Relaxed structures: Co3Cu3Cd2N2

The amount of Mn in Co3Cu3Cd2N2 was varied, by putting it in place of one Cu atom (site 2 of 2) in cells of 40 and 20 atoms. In each cell the atoms and the lattice relaxed.

Mn substituting for Cu (site 2 of 2) in Co3Cu3Cd2N2 (P-4m2), 8.33% Mn, spin-polarized, relaxed in PBE:
{"group": "Imm2", "cell": {"a": 7.748, "b": 7.81, "c": 15.745}, "sites": [["Cd", "4d", 0, 0.2498, 0.7491], ["Cd", "4d", 0, 0.2504, 0.4994], ["Cd", "4d", 0, 0.2521, 0.001], ["Cd", "4d", 0, 0.2529, 0.2505], ["Co", "2a", 0, 0, 0.1288], ["Co", "2a", 0, 0, 0.6256], ["Co", "2b", 0, 0.5, 0.126], ["Co", "2b", 0, 0.5, 0.6277], ["Co", "4c", 0.2486, 0, 0.7494], ["Co", "4c", 0.2486, 0, 0.2501], ["Co", "8e", 0.2467, 0.2516, 0.8727], ["Cu", "2a", 0, 0, 0.3727], ["Cu", "2b", 0, 0.5, 0.3746], ["Cu", "2b", 0, 0.5, 0.8726], ["Cu", "4c", 0.2482, 0, 0.5003], ["Cu", "4c", 0.25, 0, 0], ["Cu", "8e", 0.25, 0.2501, 0.1267], ["Mn", "2a", 0, 0, 0.8755], ["N", "4c", 0.2465, 0, 0.8701], ["N", "4c", 0.2495, 0.5, 0.8708], ["N", "4c", 0.2496, 0, 0.1293], ["N", "4c", 0.2497, 0, 0.6297]]}

Mn substituting for Cu (site 2 of 2) in Co3Cu3Cd2N2 (P-4m2), 16.7% Mn, spin-polarized, relaxed in PBE:
20
Lattice="-3.8277 3.9146 0 -3.8277 -3.9146 0 3.8277 0 7.9254" pbc="T T T"
Cd -3.828 0.004 0.002
Cd -3.828 3.911 0.002
Cu -3.828 1.957 1.94
Co -5.741 0 2.018
Co -1.914 0 2.018
Mn -3.828 -1.957 2.077
N -1.934 -1.957 2.064
N -1.894 1.957 2.064
Co -2.085 -1.957 3.965
Cd 0 -0.117 3.969
Cd -3.828 0.117 3.969
Co -1.743 1.957 3.965
N -1.909 -1.957 5.833
N -1.918 1.957 5.833
Cu -1.914 0 5.915
Cu 1.914 0 5.915
Co 0 1.957 5.906
Co 0 -1.957 5.97
Cu -1.904 -1.957 7.914
Cu 1.904 -1.957 7.914
